Relaxed structures: Y2ScInN4

One point defect at a time was put into Y2ScInN4: Sc vacancy; Sc-on-Y antisite. The perfect cell has 32 atoms. Its lattice was held, and the atoms relaxed.

A neutral Sc-on-Y antisite in Y2ScInN4 (Pmmm), 32-atom cell, relaxed in PBE (VASP):
{"group": "Fmm2", "cell": {"a": 9.51, "b": 13.559, "c": 13.518}, "sites": [["In", "16e", 0.2487, 0.1241, 0.501], ["N", "8b", 0.25, 0.25, 0.1331], ["N", "8b", 0.25, 0.25, 0.3662], ["N", "8c", 0, 0.1217, 0.747], ["N", "8c", 0, 0.1217, 0.5036], ["N", "8c", 0, 0.1248, 0.2498], ["N", "8c", 0, 0.1253, 0.9998], ["N", "8d", 0.2433, 0, 0.6312], ["N", "8d", 0.25, 0, 0.8663], ["Sc", "4a", 0, 0, 0.6283], ["Sc", "16e", 0.2487, 0.1243, 0.7492], ["Y", "4a", 0, 0, 0.1259], ["Y", "4a", 0, 0, 0.3768], ["Y", "4a", 0, 0, 0.8736], ["Y", "8c", 0, 0.2484, 0.6255], ["Y", "8c", 0, 0.2496, 0.3747]]}
